Relaxed structures from a DFT study of Be on B's site in BAs (F-43m)

They can include metastable forms, forms that only their symmetry keeps from distorting, and reference structures, such as a clean host or a free molecule. Many lattices were held, and may come from another functional.

A supercell with the defect (32 As, 31 B and 1 Be atoms, charge -1), relaxed in r2SCAN:
64
Lattice="0 9.573 0 -9.573 0 0 0 0 9.573" pbc="T T T"
B -4.786 0.001 -0.001
Be 0.001 0.001 -0.001
B -7.166 2.407 0.015
B -4.786 4.787 -0.001
B 0.001 4.787 -0.001
B -2.405 7.168 0.015
As -8.345 1.228 1.229
As -3.585 1.194 1.195
As -5.976 3.597 1.194
As -1.195 3.584 1.195
As -8.379 5.988 1.195
As -3.599 5.974 1.194
As -1.229 8.344 1.229
As -5.989 8.378 1.195
B -7.166 0.017 2.405
B -9.556 2.407 2.405
B -4.784 2.392 2.39
B -7.181 4.789 2.39
B -2.39 4.786 2.39
B -4.787 7.183 2.39
B -0.015 7.168 2.405
B -2.405 9.558 2.405
As -5.976 1.192 3.599
As -1.195 1.194 3.585
As -8.381 3.597 3.599
As -3.589 3.587 3.589
As -5.986 5.984 3.589
As -1.193 5.974 3.599
As -8.379 8.378 3.585
As -3.599 8.38 3.599
B -4.786 0.001 4.786
B 0.001 0.001 4.786
B -7.181 2.392 4.787
B -2.39 2.392 4.784
B -4.786 4.787 4.786
B 0.001 4.787 4.786
B -7.181 7.183 4.784
B -2.39 7.183 4.787
As -8.379 1.194 5.989
As -3.599 1.192 5.976
As -5.986 3.587 5.986
As -1.194 3.597 5.976
As -8.381 5.974 5.976
As -3.589 5.984 5.986
As -5.976 8.38 5.976
As -1.195 8.378 5.989
B -2.405 0.017 7.166
B -4.787 2.392 7.181
B -0.015 2.407 7.166
B -7.181 4.786 7.181
B -2.39 4.789 7.181
B -9.556 7.168 7.166
B -4.784 7.183 7.181
B -7.166 9.558 7.166
As -1.229 1.228 8.345
As -8.345 8.344 8.345
As -5.989 1.194 8.379
As -8.379 3.584 8.379
As -3.599 3.597 8.381
As -5.976 5.974 8.381
As -1.195 5.988 8.379
As -3.585 8.378 8.379
B -2.405 2.407 9.556
B -7.166 7.168 9.556

A supercell with the defect (108 As, 107 B and 1 Be atoms, charge -1), relaxed in r2SCAN:
216
Lattice="0 14.3596 0 -14.3596 0 0 0 0 14.3596" pbc="T T T"
B -9.574 0 0
B -4.785 0 0
B -11.951 2.408 0.017
B -7.18 2.393 0
B -9.565 4.795 0.003
B 0 4.785 0
B -11.966 7.18 0
B -7.179 7.18 0
B -2.393 7.18 0
B -4.794 9.565 0.003
B 0 9.575 0
B -7.179 11.967 0
B -2.408 11.952 0.016
As -13.128 1.231 1.233
As -8.378 1.196 1.197
As -3.584 1.195 1.195
As -10.758 3.602 1.195
As -5.983 3.59 1.197
As -1.195 3.583 1.195
As -13.163 5.982 1.197
As -8.373 5.987 1.197
As -3.591 5.983 1.196
As -10.769 8.376 1.197
As -5.987 8.373 1.196
As -1.197 8.377 1.197
As -13.165 10.776 1.195
As -8.377 10.769 1.196
As -3.601 10.758 1.195
As -1.231 13.129 1.231
As -10.776 13.165 1.195
As -5.982 13.163 1.197
B -11.95 0.017 2.409
B -7.179 0 2.393
B -14.342 2.409 2.409
B -9.57 2.396 2.395
B -4.784 2.39 2.39
B -11.964 4.789 2.395
B -7.179 4.787 2.393
B -2.39 4.785 2.39
B -9.572 7.181 2.393
B -4.787 7.179 2.393
B 0 7.18 2.393
B -11.969 9.576 2.39
B -7.18 9.573 2.393
B -2.395 9.571 2.395
B -9.575 11.97 2.39
B -4.788 11.965 2.395
B -0.016 11.952 2.408
B -2.408 14.343 2.408
As -10.758 1.195 3.603
As -5.983 1.196 3.591
As -1.195 1.195 3.584
As -13.165 3.602 3.603
As -8.375 3.59 3.591
As -3.588 3.587 3.588
As -10.769 5.985 3.591
As -5.982 5.982 3.59
As -1.196 5.983 3.591
As -13.163 8.377 3.591
As -8.377 8.377 3.59
As -3.59 8.375 3.59
As -10.772 10.772 3.588
As -5.985 10.769 3.59
As -1.195 10.758 3.602
As -13.165 13.165 3.584
As -8.377 13.163 3.59
As -3.601 13.165 3.602
B -9.564 0.003 4.795
B 0 0 4.785
B -11.964 2.396 4.789
B -7.179 2.394 4.787
B -2.39 2.39 4.784
B -14.357 4.795 4.795
B -9.573 4.787 4.787
B -4.785 4.785 4.785
B -11.966 7.181 4.787
B -7.179 7.18 4.786
B -2.393 7.179 4.787
B -9.574 9.575 4.785
B -4.786 9.573 4.786
B -0.003 9.565 4.794
B -11.969 11.97 4.784
B -7.18 11.966 4.787
B -2.395 11.965 4.788
B -4.794 14.357 4.794
As -13.163 1.196 5.983
As -8.373 1.196 5.988
As -3.591 1.196 5.983
As -10.769 3.59 5.985
As -5.983 3.59 5.983
As -1.197 3.59 5.983
As -13.163 5.987 5.988
As -8.377 5.983 5.983
As -3.59 5.982 5.982
As -10.77 8.377 5.983
As -5.983 8.376 5.983
As -1.196 8.373 5.987
As -13.163 10.769 5.983
As -8.377 10.77 5.982
As -3.59 10.769 5.985
As -10.769 13.163 5.983
As -5.987 13.163 5.987
As -1.197 13.163 5.982
B -11.966 0 7.18
B -7.179 0 7.179
B -2.393 0 7.179
B -9.573 2.394 7.181
B -4.787 2.394 7.179
B 0 2.393 7.18
B -11.966 4.787 7.181
B -7.18 4.786 7.18
B -2.393 4.787 7.179
B -9.573 7.18 7.18
B -4.786 7.18 7.179
B 0 7.18 7.179
B -11.966 9.573 7.179
B -7.179 9.573 7.179
B -2.393 9.573 7.18
B -9.572 11.966 7.179
B -4.787 11.966 7.18
B 0 11.967 7.179
As -10.77 1.196 8.377
As -5.988 1.196 8.373
As -1.197 1.196 8.378
As -13.164 3.59 8.377
As -8.378 3.59 8.378
As -3.591 3.59 8.375
As -10.77 5.982 8.378
As -5.983 5.983 8.377
As -1.197 5.987 8.373
As -13.163 8.372 8.373
As -8.377 8.376 8.377
As -3.59 8.377 8.377
As -10.769 10.769 8.375
As -5.982 10.77 8.377
As -1.196 10.769 8.377
As -13.163 13.163 8.378
As -8.373 13.163 8.373
As -3.591 13.163 8.377
B -4.795 0.003 9.564
B 0 0 9.574
B -11.97 2.39 9.576
B -7.181 2.394 9.573
B -2.395 2.396 9.57
B -9.575 4.785 9.575
B -4.787 4.787 9.573
B -0.003 4.795 9.565
B -11.966 7.179 9.573
B -7.18 7.18 9.573
B -2.393 7.181 9.572
B -14.356 9.565 9.564
B -9.573 9.573 9.573
B -4.785 9.575 9.574
B -11.964 11.964 9.57
B -7.179 11.966 9.572
B -2.39 11.97 9.575
B -9.565 14.356 9.565
As -13.166 1.194 10.777
As -8.377 1.196 10.77
As -3.603 1.195 10.758
As -10.773 3.587 10.773
As -5.985 3.59 10.769
As -1.195 3.602 10.758
As -13.164 5.982 10.77
As -8.378 5.982 10.77
As -3.591 5.985 10.769
As -10.769 8.374 10.769
As -5.983 8.377 10.77
As -1.196 8.376 10.769
As -13.165 10.757 10.758
As -8.375 10.769 10.769
As -3.588 10.772 10.772
As -10.758 13.164 10.758
As -5.983 13.163 10.769
As -1.195 13.165 10.776
B -7.18 0 11.966
B -2.409 0.017 11.95
B -9.576 2.39 11.97
B -4.789 2.396 11.964
B -0.017 2.408 11.951
B -11.97 4.784 11.97
B -7.181 4.787 11.966
B -2.395 4.789 11.964
B -9.573 7.179 11.966
B -4.787 7.181 11.966
B 0 7.18 11.966
B -11.964 9.571 11.964
B -7.179 9.573 11.966
B -2.39 9.576 11.969
B -14.342 11.951 11.95
B -9.57 11.964 11.964
B -4.784 11.97 11.969
B -11.951 14.342 11.951
As -1.233 1.231 13.128
As -13.128 13.127 13.128
As -10.777 1.194 13.166
As -5.983 1.196 13.163
As -13.166 3.583 13.166
As -8.377 3.59 13.164
As -3.603 3.602 13.165
As -10.77 5.982 13.164
As -5.988 5.987 13.163
As -1.197 5.982 13.163
As -13.163 8.377 13.163
As -8.373 8.372 13.163
As -3.591 8.377 13.163
As -10.758 10.757 13.165
As -5.983 10.769 13.163
As -1.195 10.776 13.165
As -8.378 13.163 13.163
As -3.584 13.165 13.165
B -2.409 2.409 14.342
B -11.95 11.951 14.342
Be -14.358 0.002 14.358
B -4.795 4.795 14.357
B -9.564 9.565 14.357

A supercell with the defect (32 As, 31 B and 1 Be atoms, charge -1), relaxed in HSE06 with r2SCAN's correction to the forces for the k-mesh:
64
Lattice="0 9.5368 0 -9.5368 0 0 0 0 9.5368" pbc="T T T"
Be 0 0 0
B -7.138 2.398 0.014
B -2.396 7.14 0.014
As -8.314 1.223 1.225
As -3.572 1.189 1.191
As -5.954 3.583 1.189
As -1.191 3.57 1.191
As -8.348 5.965 1.191
As -3.585 5.951 1.189
As -5.967 8.346 1.191
As -1.226 8.311 1.226
B -7.139 0.016 2.396
B -9.521 2.398 2.396
B -4.766 2.383 2.381
B -7.153 4.771 2.381
B -2.381 4.768 2.381
B -0.014 7.14 2.396
B -4.769 7.156 2.381
B -2.396 9.523 2.396
As -5.954 1.187 3.585
As -1.191 1.189 3.572
As -8.35 3.583 3.585
As -3.575 3.573 3.575
As -5.963 5.961 3.575
As -1.189 5.951 3.585
As -8.348 8.346 3.572
As -3.585 8.347 3.585
B -9.536 0.001 4.767
B -4.768 0.001 4.768
B -7.153 2.383 4.769
B -2.381 2.383 4.766
B -9.536 4.769 4.767
B -4.767 4.77 4.767
B -7.153 7.155 4.766
B -2.381 7.156 4.769
As -8.347 1.189 5.967
As -3.585 1.187 5.954
As -5.963 3.574 5.963
As -1.189 3.583 5.954
As -8.349 5.952 5.954
As -3.575 5.961 5.963
As -5.954 8.347 5.954
As -1.191 8.346 5.967
B -2.396 0.016 7.139
B -0.014 2.398 7.138
B -9.521 7.141 7.139
B -7.138 9.523 7.138
B -4.769 2.383 7.153
B -7.153 4.768 7.153
B -2.381 4.771 7.153
B -4.766 7.156 7.153
As -5.967 1.189 8.348
As -1.225 1.223 8.314
As -8.347 3.57 8.348
As -3.585 3.583 8.349
As -5.954 5.952 8.35
As -1.191 5.965 8.348
As -8.314 8.312 8.314
As -3.572 8.346 8.348
B -4.767 0.001 9.536
B -2.396 2.398 9.521
B -9.536 4.769 9.536
B -4.768 4.769 9.536
B -7.139 7.141 9.521

A supercell with the defect (32 As, 31 B and 1 Be atoms, charge -1), relaxed in PBEsol with r2SCAN's correction to the forces for the k-mesh:
64
Lattice="0 9.5552 0 -9.5552 0 0 0 0 9.5552" pbc="T T T"
B -4.777 0.001 -0.001
Be 0.001 0.001 -0.001
B -7.153 2.402 0.014
B -4.777 4.779 -0.001
B 0.001 4.779 -0.001
B -2.401 7.155 0.014
As -8.331 1.224 1.226
As -3.578 1.191 1.193
As -5.965 3.59 1.191
As -1.193 3.576 1.193
As -8.364 5.977 1.193
As -3.592 5.963 1.192
As -1.227 8.329 1.227
As -5.979 8.362 1.193
B -7.153 0.016 2.401
B -9.539 2.402 2.4
B -4.775 2.388 2.386
B -7.168 4.78 2.386
B -2.386 4.777 2.386
B -4.778 7.169 2.386
B -0.014 7.155 2.401
B -2.401 9.541 2.401
As -5.965 1.189 3.592
As -1.193 1.191 3.578
As -8.366 3.59 3.592
As -3.582 3.58 3.582
As -5.975 5.973 3.582
As -1.191 5.963 3.592
As -8.364 8.362 3.578
As -3.592 8.364 3.592
B -4.777 0.001 4.777
B 0.001 0.001 4.777
B -7.168 2.388 4.778
B -2.386 2.388 4.775
B -4.777 4.779 4.777
B 0.001 4.779 4.777
B -7.168 7.169 4.775
B -2.386 7.169 4.778
As -8.364 1.191 5.979
As -3.592 1.189 5.965
As -5.975 3.58 5.975
As -1.191 3.59 5.965
As -8.366 5.963 5.965
As -3.582 5.973 5.975
As -5.965 8.364 5.965
As -1.193 8.362 5.979
B -2.401 0.016 7.153
B -4.778 2.388 7.167
B -0.014 2.403 7.153
B -7.167 4.777 7.168
B -2.386 4.78 7.167
B -9.539 7.155 7.153
B -4.775 7.169 7.168
B -7.153 9.541 7.153
As -1.226 1.225 8.331
As -8.331 8.329 8.331
As -5.979 1.191 8.364
As -8.364 3.577 8.364
As -3.592 3.59 8.366
As -5.965 5.963 8.366
As -1.193 5.977 8.364
As -3.578 8.362 8.364
B -2.401 2.403 9.539
B -7.153 7.155 9.539
